Relaxed structures: BaTiO3

Biaxial strain was applied to BaTiO3 in the (001) plane. Positive strain is tensile. The atoms and the rest of the lattice relaxed, so that the only stress is the imposed one.

BaTiO3 (P4mm), -1% biaxial strain in the (001) plane, relaxed in PBE (Quantum ESPRESSO):
{"group": "P4mm", "cell": {"a": 3.951, "c": 4.305}, "sites": [["Ba", "1b", 0.5, 0.5, 0.5962], ["O", "1a", 0, 0, 0.5331], ["O", "2c", 0, 0.5, 0.0585], ["Ti", "1a", 0, 0, 0.1137]]}

BaTiO3 (P4mm), +1% biaxial strain in the (001) plane, relaxed in PBE (Quantum ESPRESSO):
{"group": "P4mm", "cell": {"a": 4.031, "c": 4.15}, "sites": [["Ba", "1b", 0.5, 0.5, 0.5872], ["O", "1a", 0, 0, 0.5432], ["O", "2c", 0, 0.5, 0.0622], ["Ti", "1a", 0, 0, 0.1053]]}

BaTiO3 (P4mm), +2% biaxial strain in the (001) plane, relaxed in PBE (Quantum ESPRESSO):
{"group": "P4mm", "cell": {"a": 4.071, "c": 4.093}, "sites": [["Ba", "1b", 0.5, 0.5, 0.5845], ["O", "1a", 0, 0, 0.5469], ["O", "2c", 0, 0.5, 0.0634], ["Ti", "1a", 0, 0, 0.1018]]}

BaTiO3 (P4mm), +2% biaxial strain in the (001) plane, other dimensions held, relaxed in PBE (Quantum ESPRESSO):
{"group": "P4mm", "cell": {"a": 4.071, "c": 4.219}, "sites": [["Ba", "1b", 0.5, 0.5, 0.5924], ["O", "1a", 0, 0, 0.5363], ["O", "2c", 0, 0.5, 0.061], ["Ti", "1a", 0, 0, 0.1095]]}
